Cubic SrCaAuBi from first principles

The starting structure is a calculated one from the Alexandria database (agm001377015).

Method
Our DFT code relaxed the cell in HSE06, with our DFT code's soft PAW datasets, plane waves to 420 eV, Gaussian smearing of 0.02 eV. That geometry also served for the hybrid HISS+SOC (our DFT code) and RPA@r2SCAN (VASP). A copy was also relaxed with r2SCAN (our DFT code).

Computing times, on virtual CPUs of a shared AMD EPYC server
Method | k-points | One run
HSE06 (our DFT code) | 6×6×6 | 53 s on 2 CPUs
HSE06 (VASP) | 6×6×6 | not given
r2SCAN (our DFT code) | 6×6×6 | 21 s on 1 CPU
rSCAN (GPAW) | 6×6×6 | not given
HISS+SOC (our DFT code) | 3×3×3 | 2.2 min on 1 CPU
RPA@r2SCAN (VASP) | n/a | not given
One run is the wall time to compute the 4-atom cell from scratch, at fixed geometry with those k-points, plus any analysis of its bands, orbitals and charges, which differs between methods. The RPA's time for a cell covers about twenty starts of its program, on the primitive cell and several k-meshes, which count as one run.

The RPA's numerical error is about 5 meV per atom in a crystal with a clear gap and 15 in one without, or at times three times that, so it doesn't resolve smaller differences. HISS is a doubly range-separated hybrid on PBE, with exact exchange only at middle range.

Properties
Property | Method and value
Band gap (eV) | HSE06 gives 0.40, r2SCAN gives 0.54, HISS+SOC gives 0.30
Formation energy (eV/atom) | HSE06 gives −0.876, r2SCAN gives −0.944, RPA@r2SCAN gives −0.897
Volume per atom (Å³) | HSE06 gives 29.73, r2SCAN gives 29.43
Harmonic-mean hole mass (m_e) | r2SCAN gives 0.13
Highest TO phonon at Γ (cm⁻¹) | r2SCAN gives 144

In HSE06 the gap is direct; the valence edge is mainly Bi p and Au s. LDA in the program ABINIT disagrees on the volume per atom, giving 27.03 Å³. AFQMC in our DFT code has no result, as its inner shells' bands lie among the outer ones, which alone are walked.

Stability
At 0 K, PBEsol in our DFT code finds no imaginary vibration at the zone centre.

Structure
The crystal is cubic (F-43m). Its primitive cell in POSCAR format:
SrCaAuBi
1.0
0 3.9032 3.9032
3.9032 0 3.9032
3.9032 3.9032 0
Ca Sr Au Bi
1 1 1 1
Direct
0.5 0.5 0.5
0 0 0
0.75 0.75 0.75
0.25 0.25 0.25